Relaxed structures: Ni4GeSi3

In Ni4GeSi3, every Ni atom was replaced by Ru, Pd or Pt. Each began in the structure of Ni4GeSi3, and the atoms and the lattice relaxed within its symmetry.

Pd4GeSi3 (R3), relaxed in r2SCAN:
{"group": "R3", "cell": {"a": 6.826, "c": 8.674}, "sites": [["Ge", "3a", 0, 0, 0.8477], ["Pd", "3a", 0, 0, 0.1652], ["Pd", "9b", 0.0321, 0.7678, 0.6094], ["Si", "9b", 0.1083, 0.3985, 0.053]]}

Ru4GeSi3 (R3), held on the lattice of Ni4GeSi3, relaxed in PBEsol:
{"group": "R3", "cell": {"a": 6.36, "c": 7.897}, "sites": [["Ge", "3a", 0, 0, 0.8431], ["Ru", "3a", 0, 0, 0.1419], ["Ru", "9b", 0.0175, 0.7585, 0.6187], ["Si", "9b", 0.1085, 0.3969, 0.053]]}

Ru4GeSi3 (R3), held on the lattice of Ni4GeSi3, relaxed in r2SCAN:
{"group": "R3", "cell": {"a": 6.36, "c": 7.9}, "sites": [["Ge", "3a", 0, 0, 0.843], ["Ru", "3a", 0, 0, 0.1413], ["Ru", "9b", 0.0167, 0.7581, 0.6189], ["Si", "9b", 0.1091, 0.3974, 0.053]]}
